Triclinic Sr2Ca3IrPd from first principles

Sr2Ca3IrPd was derived from Sr2Ca3Pt2 (C2/m) by replacing Pt by Ir, then replacing 50% of the Ir by Pd in an ordered pattern.

We optimised the atoms and lattice with plane-wave r2SCAN in our DFT code, keeping the symmetry. We then ran the hybrid HSE06 (our DFT code) on the result. For comparison we relaxed it with PBEsol (our DFT code).

Computing times, on virtual CPUs of a shared AMD EPYC server
Method | k-points | One run
r2SCAN (our DFT code) | 5×4×4 | 84 s on 2 CPUs
r2SCAN (VASP) | 5×4×4 | not given
PBEsol (our DFT code) | 5×4×4 | 96 s on 1 CPU
r2SCAN+D3(BJ)+SOC (our DFT code) | 5×4×4 | 98 s on 6 CPUs
HSE06 (our DFT code) | 5×4×4 | 67 s on 8 CPUs
One run is the wall time to compute the 14-atom cell from scratch, at fixed geometry with those k-points, plus any analysis of its bands, orbitals and charges, which differs between methods.

HSE06 tends to make a metal's bands too wide and its moments too large, so a GGA is often nearer to measurement. The density of states is a broadened average over interpolated bands, and can be 20% or more from the value at the Fermi level itself.

Method | Formation energy (eV/atom) | Volume per atom (Å³) | Density of states within 0.4 eV of E_F (states/eV per atom)
r2SCAN | −0.351 | 30.97 | 0.46
HSE06 | n/a | n/a | 0.40
PBEsol | −0.315 | 29.55 | 0.47

It has no band gap in r2SCAN. It has none in HSE06 either.

At 0 K, the machine-learned potential PET-MAD-S 1.6 finds no imaginary vibration in a supercell of 28 atoms. Its r2SCAN energy of mixing from Sr2Ca3Ir2 and Sr2Ca3Pd2 in the C2/m structure is −11 meV/atom.

The crystal is triclinic (P-1). Its primitive cell in POSCAR format:
Sr2Ca3IrPd
1.0
-6.253 2.1194 0.0199
-0.0029 8.4694 0.0056
-2.6521 -2.1216 -8.181
Ca Sr Ir Pd
6 4 2 2
Direct
0 0 0
0 0.5 0
0.1691 0.8609 0.5688
0.1572 0.3433 0.5757
0.8309 0.1391 0.4312
0.8428 0.6567 0.4243
0.5218 0.0758 0.8055
0.5213 0.5655 0.8045
0.4782 0.9242 0.1945
0.4787 0.4345 0.1955
0.1112 0.7778 0.2188
0.8888 0.2222 0.7812
0.1022 0.2795 0.2244
0.8978 0.7205 0.7756